Relaxed structures: Cd4ZnO5

Hydrostatic pressure was applied to Cd4ZnO5. The atoms and the lattice relaxed at each pressure.

Cd4ZnO5 (R3m), relaxed in PBEsol (VASP):
{"group": "R3m", "cell": {"a": 3.491, "c": 43.65}, "sites": [["Cd", "3a", 0, 0, 0.0002], ["Cd", "3a", 0, 0, 0.1953], ["Cd", "3a", 0, 0, 0.4027], ["Cd", "3a", 0, 0, 0.5977], ["O", "3a", 0, 0, 0.0501], ["O", "3a", 0, 0, 0.2452], ["O", "3a", 0, 0, 0.4532], ["O", "3a", 0, 0, 0.6476], ["O", "3a", 0, 0, 0.843], ["Zn", "3a", 0, 0, 0.7985]]}

Cd4ZnO5 (R3m), relaxed in PBEsol+D3 (SIESTA):
{"group": "R3m", "cell": {"a": 3.443, "c": 43.661}, "sites": [["Cd", "3a", 0, 0, 0.402], ["Cd", "3a", 0, 0, 0.5968], ["Cd", "3a", 0, 0, 0.8046], ["Cd", "3a", 0, 0, 0.9994], ["O", "3a", 0, 0, 0.1575], ["O", "3a", 0, 0, 0.3526], ["O", "3a", 0, 0, 0.5469], ["O", "3a", 0, 0, 0.7552], ["O", "3a", 0, 0, 0.95], ["Zn", "3a", 0, 0, 0.2017]]}

Cd4ZnO5 (R3m), at 2 GPa, relaxed in r2SCAN (VASP):
{"group": "R3m", "cell": {"a": 3.477, "c": 43.697}, "sites": [["Cd", "3a", 0, 0, 0.0003], ["Cd", "3a", 0, 0, 0.1953], ["Cd", "3a", 0, 0, 0.4029], ["Cd", "3a", 0, 0, 0.5978], ["O", "3a", 0, 0, 0.0501], ["O", "3a", 0, 0, 0.245], ["O", "3a", 0, 0, 0.4532], ["O", "3a", 0, 0, 0.6475], ["O", "3a", 0, 0, 0.8427], ["Zn", "3a", 0, 0, 0.7986]]}

Cd4ZnO5 (R3m), at 2 GPa, relaxed in PBEsol (VASP):
{"group": "R3m", "cell": {"a": 3.465, "c": 43.523}, "sites": [["Cd", "3a", 0, 0, 0.4022], ["Cd", "3a", 0, 0, 0.5971], ["Cd", "3a", 0, 0, 0.8047], ["Cd", "3a", 0, 0, 0.9997], ["O", "3a", 0, 0, 0.1572], ["O", "3a", 0, 0, 0.3525], ["O", "3a", 0, 0, 0.5468], ["O", "3a", 0, 0, 0.755], ["O", "3a", 0, 0, 0.9499], ["Zn", "3a", 0, 0, 0.2016]]}

Cd4ZnO5 (R3m), at 2 GPa, relaxed in PBEsol+D3 (SIESTA):
{"group": "R3m", "cell": {"a": 3.419, "c": 43.549}, "sites": [["Cd", "3a", 0, 0, 0.0007], ["Cd", "3a", 0, 0, 0.1955], ["Cd", "3a", 0, 0, 0.4034], ["Cd", "3a", 0, 0, 0.5981], ["O", "3a", 0, 0, 0.05], ["O", "3a", 0, 0, 0.2447], ["O", "3a", 0, 0, 0.4531], ["O", "3a", 0, 0, 0.6474], ["O", "3a", 0, 0, 0.8423], ["Zn", "3a", 0, 0, 0.7982]]}

Cd4ZnO5 (R3m), at 4 GPa, relaxed in r2SCAN (VASP):
{"group": "R3m", "cell": {"a": 3.452, "c": 43.607}, "sites": [["Cd", "3a", 0, 0, 0.0005], ["Cd", "3a", 0, 0, 0.1953], ["Cd", "3a", 0, 0, 0.4031], ["Cd", "3a", 0, 0, 0.5979], ["O", "3a", 0, 0, 0.05], ["O", "3a", 0, 0, 0.2449], ["O", "3a", 0, 0, 0.4532], ["O", "3a", 0, 0, 0.6474], ["O", "3a", 0, 0, 0.8426], ["Zn", "3a", 0, 0, 0.7985]]}

Cd4ZnO5 (R3m), at 4 GPa, relaxed in PBEsol (VASP):
{"group": "R3m", "cell": {"a": 3.439, "c": 43.436}, "sites": [["Cd", "3a", 0, 0, 0.0005], ["Cd", "3a", 0, 0, 0.1954], ["Cd", "3a", 0, 0, 0.4031], ["Cd", "3a", 0, 0, 0.5979], ["O", "3a", 0, 0, 0.05], ["O", "3a", 0, 0, 0.2449], ["O", "3a", 0, 0, 0.4532], ["O", "3a", 0, 0, 0.6474], ["O", "3a", 0, 0, 0.8426], ["Zn", "3a", 0, 0, 0.7983]]}

Cd4ZnO5 (R3m), at 4 GPa, relaxed in PBEsol+D3 (SIESTA):
{"group": "R3m", "cell": {"a": 3.39, "c": 43.581}, "sites": [["Cd", "3a", 0, 0, 0.0009], ["Cd", "3a", 0, 0, 0.1956], ["Cd", "3a", 0, 0, 0.4036], ["Cd", "3a", 0, 0, 0.5983], ["O", "3a", 0, 0, 0.0498], ["O", "3a", 0, 0, 0.2445], ["O", "3a", 0, 0, 0.453], ["O", "3a", 0, 0, 0.6472], ["O", "3a", 0, 0, 0.8421], ["Zn", "3a", 0, 0, 0.7982]]}

Cd4ZnO5 (R3m), at 8 GPa, relaxed in r2SCAN (VASP):
{"group": "R3m", "cell": {"a": 3.402, "c": 43.538}, "sites": [["Cd", "3a", 0, 0, 0.4018], ["Cd", "3a", 0, 0, 0.5965], ["Cd", "3a", 0, 0, 0.8044], ["Cd", "3a", 0, 0, 0.9992], ["O", "3a", 0, 0, 0.1578], ["O", "3a", 0, 0, 0.3528], ["O", "3a", 0, 0, 0.5469], ["O", "3a", 0, 0, 0.7554], ["O", "3a", 0, 0, 0.9502], ["Zn", "3a", 0, 0, 0.2015]]}

Cd4ZnO5 (R3m), at 8 GPa, relaxed in PBEsol (VASP):
{"group": "R3m", "cell": {"a": 3.388, "c": 43.38}, "sites": [["Cd", "3a", 0, 0, 0.4018], ["Cd", "3a", 0, 0, 0.5964], ["Cd", "3a", 0, 0, 0.8044], ["Cd", "3a", 0, 0, 0.9991], ["O", "3a", 0, 0, 0.1578], ["O", "3a", 0, 0, 0.3528], ["O", "3a", 0, 0, 0.5469], ["O", "3a", 0, 0, 0.7554], ["O", "3a", 0, 0, 0.9502], ["Zn", "3a", 0, 0, 0.2017]]}

Cd4ZnO5 (R3m), at 8 GPa, relaxed in PBEsol+D3 (SIESTA):
{"group": "R3m", "cell": {"a": 3.339, "c": 43.625}, "sites": [["Cd", "3a", 0, 0, 0.0013], ["Cd", "3a", 0, 0, 0.1959], ["Cd", "3a", 0, 0, 0.404], ["Cd", "3a", 0, 0, 0.5986], ["O", "3a", 0, 0, 0.0496], ["O", "3a", 0, 0, 0.2442], ["O", "3a", 0, 0, 0.4528], ["O", "3a", 0, 0, 0.6469], ["O", "3a", 0, 0, 0.8417], ["Zn", "3a", 0, 0, 0.7983]]}
